VNb5N6 (P-62m)

This crystal was modelled from TaNb5N6 (P-62m; itself made from NbN by substitution) by replacing Ta by V.

r2SCAN: meta-GGA DFT, gave the structure
HSE06: hybrid DFT, relaxed for itself
PBEsol: plane-wave DFT, relaxed for itself

Computing times, on virtual CPUs of a shared AMD EPYC server
Method | k-points | One run
r2SCAN | 7×7×6 | 47 s on 1 CPU
PBEsol | 7×7×6 | 30 s on 1 CPU
r2SCAN+D3(BJ) | 7×7×6 | 22 s on 1 CPU
HSE06 | 7×7×6 | 52 s on 6 CPUs
HSEsol | 7×7×6 | 56 s on 6 CPUs
One run is the wall time to compute the 12-atom cell from scratch, at fixed geometry with those k-points, plus any analysis of its bands, orbitals and charges, which differs between methods.

The resistivity is only the part that phonons cause in a perfect, ordered crystal, by the Boltzmann equation with harmonic phonons and no thermal expansion. In tests, half of 74 compounds measured 1.1 to 2 times r2SCAN's value, or 1.2 to 2.1 times PBEsol's, in part from their defects. A quarter measured more, carbides often several times as much, and a few about a third less than was computed. The mean over directions is the inverse of the mean conductivity, and is near a polycrystal's value. HSE06 tends to make a metal's bands too wide and its moments too large, so a GGA is often nearer to measurement.

Formation energy (eV/atom): r2SCAN gives −1.282, HSE06 gives −1.236, PBEsol gives −1.288
Volume per atom (Å³): r2SCAN gives 10.33, HSE06 gives 10.13, PBEsol gives 10.12
Resistivity from phonons at 300 K (mean over directions), in μΩ cm: r2SCAN gives 23.5, PBEsol gives 19.0
Bulk modulus (GPa): PBEsol gives 340

It has no band gap in r2SCAN, and the states at the Fermi level are mainly Nb d and V d. It has none in HSE06 or HSEsol either.

At 0 K, r2SCAN finds no imaginary vibration in a supercell of 96 atoms.

The crystal is hexagonal (P-62m). Its primitive cell in POSCAR format:
VNb5N6
1.0
5.0934 0 0
-2.5467 4.411 0
0 0 5.5159
N Nb V
6 5 1
Direct
0 0.6712 0.7457
0 0.6712 0.2543
0.6712 0 0.7457
0.6712 0 0.2543
0.3288 0.3288 0.7457
0.3288 0.3288 0.2543
0.3333 0 0
0 0.3333 0
0.6667 0.3333 0.5
0.6667 0.6667 0
0.3333 0.6667 0.5
0 0 0.5